Relaxed structures: Si3GeO8

In Si3GeO8, one Si atom in 6 was replaced by Al or Sb. All runs used one cell of 24 atoms, in which the atoms and the lattice relaxed.

Al substituting for Si in Si3GeO8 (R-3), 1 in 6, relaxed in PBEsol (VASP):
24
Lattice="0.0148 -3.7756 -5.1746 3.1798 1.8287 -5.1407 3.2665 -1.8959 5.1711" pbc="T T T"
O 3.272 -2.003 -9.049
Ge 3.213 -1.934 -6.444
O 4.892 -2.151 -5.606
O 2.217 -3.317 -5.517
O 2.551 -0.321 -5.535
Al 4.846 -2.882 -3.858
Si 1.623 -2.848 -3.873
Si 3.205 -0.046 -3.856
O 3.153 -1.865 -3.838
O 2.623 -4.066 -2.972
O 5.42 -1.373 -2.894
O 1.665 -0.206 -2.935
O 1.028 -2.38 -2.23
O 3.86 0.228 -2.178
O 4.8 -3.613 -2.111
O 3.233 -1.937 -1.361
Si 3.256 -3.796 -1.288
Si 1.615 -0.961 -1.286
Si 4.838 -0.994 -1.271
O 3.889 -3.527 0.396
O 1.565 -1.715 0.363
O 4.257 -0.616 0.353
Ge 3.249 -1.909 1.3
O 3.264 -1.881 3.96

Sb substituting for Si in Si3GeO8 (R-3), 1 in 6, spin-polarized, relaxed in PBEsol (VASP):
24
Lattice="0.0184 -3.8775 -5.3505 3.1257 1.8093 -5.2674 3.3558 -1.9636 5.3571" pbc="T T T"
O 3.333 -2.211 -9.282
Ge 3.197 -2.042 -6.624
O 4.855 -2.251 -5.886
O 2.564 -0.352 -5.707
O 2.231 -3.436 -5.642
Si 1.634 -2.947 -3.99
O 3.061 -1.873 -3.966
Sb 4.875 -3.024 -3.946
Si 3.188 -0.103 -3.949
O 2.769 -4.146 -3.096
O 1.615 -0.208 -3.032
O 5.466 -1.372 -2.858
O 1.037 -2.457 -2.339
O 3.811 0.145 -2.191
O 4.895 -3.796 -2.005
O 3.29 -2.08 -1.414
Si 3.312 -3.928 -1.312
Si 4.866 -1.085 -1.27
Si 1.625 -1.008 -1.315
O 4.265 -0.798 0.318
O 1.635 -1.808 0.401
O 3.855 -3.711 0.472
Ge 3.303 -1.99 1.363
O 3.316 -1.899 4.141
